InGa5P6 (P31m)

InGa5P6 was modelled from InGa5As6 (P31m; itself made from GaAs by substitution) by replacing As by P.

Method
Structure relaxed by r2SCAN in our DFT code. Also run on that structure: the hybrid HSE06 (our DFT code).

Computing times, on virtual CPUs of a shared AMD EPYC server
Method | k-points | One run
r2SCAN (our DFT code) | 4×4×4 | 47 s on 1 CPU
LAK (VASP) | 4×4×4 | not given
SCAN+rVV10 (VASP) | 4×4×4 | not given
HSE06 (our DFT code) | 2×2×2 | 33 s on 1 CPU
One run is the wall time to compute the 12-atom cell from scratch, at fixed geometry with those k-points, plus any analysis of its bands, orbitals and charges, which differs between methods.

The formation energy's elemental references include orthorhombic P. For the thermal conductivity, force constants were fitted to randomly displaced supercells, with k-meshes of their own, for the phonons' Boltzmann equation with three-phonon, four-phonon and isotope scattering. The crystal is perfect, ordered and at its 0 K volume, and conduction and scattering by electrons are left out. With r2SCAN or PBEsol, half of about 90 measured crystals came within a fifth and nine in ten within a factor of 2, not counting the softest and most anharmonic, for which no value is given. A random alloy can conduct several times less than an ordered one, and tens of times less if its masses differ widely. A learned potential lacks long-range dipole forces, and is typically 10 to 25% from DFT.

Structure
The crystal is trigonal (P31m). Its primitive cell in extended XYZ format, in Å:
12
Lattice="6.7475 0 0 -3.3738 5.8435 0 0 0 6.4183" pbc="T T T"
Ga -1.143 1.979 6.418
Ga 2.285 0 6.418
Ga 0 3.896 3.208
Ga 2.231 3.864 6.418
Ga 3.374 1.948 3.208
P -1.191 2.063 2.368
P 0 0 5.755
P 2.382 0 2.368
P 0 3.896 5.586
P 2.183 3.781 2.368
P 3.374 1.948 5.586
In 0 0 3.213

Properties
Property | r2SCAN | HSE06
Band gap (eV) | 1.62 | 2.07
Formation energy (eV/atom) | −0.483 | n/a
Volume per atom (Å³) | 21.09 | n/a
Mean lattice thermal conductivity at 300 K (W/(m K)) | 57.7 | n/a

In r2SCAN the gap is direct; the valence edge is mainly P p; the conduction edge is mainly Ga s and P s. The tight-binding model GFN1-xTB disagrees on the volume per atom, giving 22.89 Å³. Local-orbital LDA in the program CP2K disagrees on the band gap, giving 1.03 eV. The hybrid ωB97X in the program VASP has no result, as it failed a test of convergence.

Stability
At 0 K, r2SCAN finds no imaginary vibration at the zone centre.